Crystal record: MgAl2Se4 (P-42m)

The starting structure is a calculated one from the Alexandria database (agm003455150).

How was it computed?
Structure relaxed by r2SCAN in the program VASP. Also run on that structure: the hybrid HSE06 (VASP). Relaxed separately: PBEsol (VASP).

Computing times, on virtual CPUs of a shared AMD EPYC server
Method | k-points | One run
r2SCAN (VASP) | 5×5×5 | not given
PBEsol (VASP) | 5×5×5 | not given
rSCAN (GPAW) | 5×5×5 | 2.6 min on 2 CPUs
rMGGAC (VASP) | 5×5×5 | not given
revPBE0 (VASP) | 3×3×3 | not given
HSE06 (VASP) | 3×3×3 | not given
One run is the wall time to compute the 7-atom cell from scratch, at fixed geometry with those k-points, plus any analysis of its bands, orbitals and charges, which differs between methods.

The thermal expansion is from quasi-harmonic theory to first order, for the perfect crystal. Against 74 measured crystals, r2SCAN's mean coefficient was typically 10% off, and one time in ten 30% or more. PBEsol's was no worse, at 9% and 21%. The phonons were computed in supercells, with k-meshes of their own. The learned potential's expansion is only a rough guide: typically 10% off PBEsol's, and at times a third or more.

Where are the atoms?
The crystal is tetragonal (P-42m). Its primitive cell in fractional coordinates:
a, b, c = 5.46, 5.46, 5.924 Å; α, β, γ = 90°, 90°, 90°
Mg 0 0 0
Al 0.5 0 0.5
Al 0 0.5 0.5
Se 0.2664 0.2664 0.2574
Se 0.2664 0.7336 0.7426
Se 0.7336 0.7336 0.2574
Se 0.7336 0.2664 0.7426

What is known of its stability?
At 0 K, r2SCAN finds no imaginary vibration at the zone centre.

What does the calculation predict?
Method | Band gap (eV) | Formation energy (eV/atom) | Volume per atom (Å³) | Mean linear thermal expansion coefficient at 300 K (10⁻⁶/K)
r2SCAN | 2.68 | −1.152 | 25.23 | 6.46
HSE06 | 3.09 | n/a | n/a | n/a
PBEsol | 2.02 | −0.934 | 24.82 | 6.47

In r2SCAN the gap is indirect; the valence edge is mainly Se p; the conduction edge is mainly Se s and Al s. The machine-learned potential PET-OMAD-S disagrees on the mean linear thermal expansion coefficient at 300 K, giving 10.91 × 10⁻⁶/K.